W5Ti3 (P-4m2)

W5Ti3 was built from W5Mo3 (P-4m2; itself made from W by substitution) by replacing Mo by Ti.

r2SCAN: meta-GGA DFT, gave the structure
HSE06: hybrid DFT, relaxed for itself

Computing times, on virtual CPUs of a shared Intel Xeon server
Method | k-points | One run
r2SCAN | 7×7×7 | 1.7 min on 1 CPU
r2SCAN+SOC | 7×7×7 | 2.5 min on 1 CPU
HSE06 | 6×6×6 | 2.2 min on 4 CPUs
HISS | 6×6×6 | 1.8 min on 4 CPUs
One run is the wall time to compute the 8-atom cell from scratch, at fixed geometry with those k-points, plus any analysis of its bands, orbitals and charges, which differs between methods.

The resistivity is only the part that phonons cause in a perfect, ordered crystal, by the Boltzmann equation with harmonic phonons and no thermal expansion. In tests, half of 74 compounds measured 1.1 to 2 times r2SCAN's value, or 1.2 to 2.1 times PBEsol's, in part from their defects. A quarter measured more, carbides often several times as much, and a few about a third less than was computed. Spin-orbit coupling is left out, and can matter with W: in tests with Ta, W, Re, Ir and Pt, leaving it out put the resistivity 4 to 36% low. With a mean free path under about 3 nm a real metal's resistivity begins to saturate. That is left out, and may be why PBEsol puts titanium's and vanadium's about 25% high. Vanadium's is 60% high in r2SCAN, which makes its coupling too strong. The mean over directions is the inverse of the mean conductivity, and is near a polycrystal's value. HSE06 tends to make a metal's bands too wide and its moments too large, so a GGA is often nearer to measurement.

The crystal is tetragonal (P-4m2). Its primitive cell in extended XYZ format, in Å:
8
Lattice="5.0651 0 0 0 5.0651 0 0 0 5.0355" pbc="T T T"
Ti 0 0 2.518
Ti 2.533 0 3.731
Ti 0 2.533 1.305
W 3.801 2.533 3.806
W 1.264 2.533 3.806
W 2.533 3.801 1.229
W 2.533 1.264 1.229
W 0 0 0

At 0 K, r2SCAN finds no imaginary vibration in a supercell of 64 atoms. In r2SCAN it is unstable against its elements.

Property | Method and value
Formation energy (eV/atom) | r2SCAN gives 0.068, HSE06 gives 0.099
Volume per atom (Å³) | r2SCAN gives 16.15, HSE06 gives 16.05
Resistivity from phonons at 300 K (mean over directions), in μΩ cm | r2SCAN gives 102.1

It has no band gap in r2SCAN, and the states at the Fermi level are mainly Ti d and W d. It has none in HSE06 or HISS either.